Relaxed structures: ScBiS2

The outermost plane of Sc on both faces of a (010) film of ScBiS2 was replaced by Y, La or Lu. The film has 16 atoms in its cell. They relaxed, at the in-plane lattice that an earlier step gave it.

A (010) film of ScBiS2, about 7 Å thick ({11-20} on the underlying hexagonal axes), relaxed in PBEsol:
16
Lattice="2.1025 8.3556 0 -6.2936 -0.0003 0 0 0 18.8342" pbc="T T F"
S -1.713 2.755 6.59
S 0.669 5.601 6.59
Sc -3.669 4.178 6.965
Bi -1.573 0 7.235
Sc -0.522 4.178 8.277
Bi -4.72 0 8.456
S -4.743 2.758 8.594
S -2.595 5.597 8.594
S -1.596 2.758 10.24
S 0.552 5.598 10.24
Bi -1.573 0 10.378
Sc -3.669 4.178 10.557
Bi -4.72 0 11.599
Sc -0.522 4.178 11.87
S -4.86 2.754 12.244
S -2.478 5.601 12.244

A (010) film of ScBiS2, about 7 Å thick ({11-20} on the underlying hexagonal axes), relaxed in r2SCAN:
16
Lattice="2.1025 8.3556 0 -6.2936 -0.0003 0 0 0 18.8342" pbc="T T F"
S -1.702 2.769 6.516
S 0.658 5.587 6.516
Sc -3.669 4.178 6.918
Bi -1.573 0 7.194
Sc -0.522 4.178 8.247
Bi -4.72 0 8.45
S -4.736 2.761 8.578
S -2.602 5.594 8.578
S -1.589 2.761 10.257
S 0.545 5.594 10.257
Bi -1.573 0 10.384
Sc -3.669 4.178 10.587
Bi -4.72 0 11.64
Sc -0.522 4.178 11.916
S -4.849 2.769 12.318
S -2.489 5.586 12.318

A (010) film of ScBiS2, about 7 Å thick ({11-20} on the underlying hexagonal axes), with Y for the outermost Sc, relaxed in PBEsol:
16
Lattice="2.1025 8.3556 0 -6.2936 -0.0003 0 0 0 18.6543" pbc="T T F"
S -1.528 2.71 6.453
S 0.485 5.645 6.452
Y -3.669 4.176 6.645
Bi -1.572 -0.001 7.152
Sc -0.522 4.178 8.231
Bi -4.72 -0.001 8.364
S -4.729 2.755 8.488
S -2.609 5.599 8.487
S -1.582 2.756 10.167
S 0.538 5.6 10.166
Bi -1.574 0 10.29
Sc -3.669 4.178 10.424
Bi -4.722 0 11.502
Y -0.522 4.179 12.009
S -4.676 2.711 12.202
S -2.663 5.646 12.201

A (010) film of ScBiS2, about 7 Å thick ({11-20} on the underlying hexagonal axes), with Y for the outermost Sc, relaxed in r2SCAN:
16
Lattice="2.1025 8.3556 0 -6.2936 -0.0003 0 0 0 18.6543" pbc="T T F"
S -1.514 2.717 6.384
S 0.469 5.637 6.383
Y -3.669 4.177 6.588
Bi -1.575 0 7.113
Sc -0.522 4.177 8.205
Bi -4.721 -0.001 8.359
S -4.719 2.761 8.469
S -2.619 5.593 8.469
S -1.572 2.762 10.186
S 0.528 5.594 10.185
Bi -1.573 0 10.295
Sc -3.669 4.178 10.449
Bi -4.719 0 11.542
Y -0.522 4.178 12.066
S -4.66 2.719 12.271
S -2.677 5.638 12.27

A (010) film of ScBiS2, about 7 Å thick ({11-20} on the underlying hexagonal axes), with La for the outermost Sc, relaxed in PBEsol:
16
Lattice="2.1025 8.3556 0 -6.2936 -0.0003 0 0 0 18.6543" pbc="T T F"
S 0.21 5.558 6.337
La -3.566 4.435 6.375
S -1.562 2.596 6.564
Bi 0.507 8.304 7.149
Sc -0.495 4.162 8.291
Bi -4.711 0.068 8.366
S -4.646 2.853 8.351
S -2.589 5.67 8.547
S -1.602 2.685 10.108
S 0.455 5.502 10.303
Bi 0.52 8.287 10.288
Sc -3.696 4.193 10.363
Bi -4.698 0.051 11.505
S -2.629 5.759 12.09
S -4.402 2.797 12.317
La -0.625 3.921 12.28

A (010) film of ScBiS2, about 7 Å thick ({11-20} on the underlying hexagonal axes), with La for the outermost Sc, relaxed in r2SCAN:
16
Lattice="2.1025 8.3556 0 -6.2936 -0.0003 0 0 0 18.6543" pbc="T T F"
S 0.188 5.48 6.239
La -3.564 4.394 6.305
S -1.542 2.533 6.514
Bi 0.498 8.279 7.128
Sc -0.495 4.144 8.263
Bi -4.714 0.056 8.356
S -4.638 2.847 8.364
S -2.605 5.652 8.507
S -1.586 2.703 10.147
S 0.447 5.508 10.291
Bi 0.523 8.299 10.298
Sc -3.696 4.211 10.391
Bi -4.689 0.076 11.526
S -2.649 5.822 12.141
La -0.627 3.961 12.349
S -4.379 2.875 12.416

A (010) film of ScBiS2, about 7 Å thick ({11-20} on the underlying hexagonal axes), with Lu for the outermost Sc, relaxed in PBEsol:
16
Lattice="2.1025 8.3556 0 -6.2936 -0.0003 0 0 0 18.6543" pbc="T T F"
S -1.598 2.727 6.454
S 0.555 5.628 6.454
Lu -3.669 4.177 6.751
Bi -1.572 0 7.145
Sc -0.522 4.178 8.2
Bi -4.72 -0.001 8.367
S -4.739 2.754 8.503
S -2.599 5.601 8.502
S -1.592 2.755 10.152
S 0.548 5.601 10.152
Bi -1.574 0 10.287
Sc -3.669 4.178 10.454
Bi -4.721 0 11.51
Lu -0.522 4.178 11.904
S -4.746 2.728 12.2
S -2.593 5.628 12.2

A (010) film of ScBiS2, about 7 Å thick ({11-20} on the underlying hexagonal axes), with Lu for the outermost Sc, relaxed in r2SCAN:
16
Lattice="2.1025 8.3556 0 -6.2936 -0.0003 0 0 0 18.6543" pbc="T T F"
S -1.588 2.737 6.387
S 0.544 5.616 6.386
Lu -3.669 4.177 6.703
Bi -1.573 0 7.104
Sc -0.522 4.177 8.173
Bi -4.72 -0.001 8.362
S -4.731 2.759 8.484
S -2.607 5.596 8.483
S -1.584 2.759 10.171
S 0.539 5.596 10.171
Bi -1.573 0 10.293
Sc -3.669 4.178 10.481
Bi -4.72 0 11.55
Lu -0.522 4.178 11.952
S -4.735 2.739 12.268
S -2.603 5.618 12.267
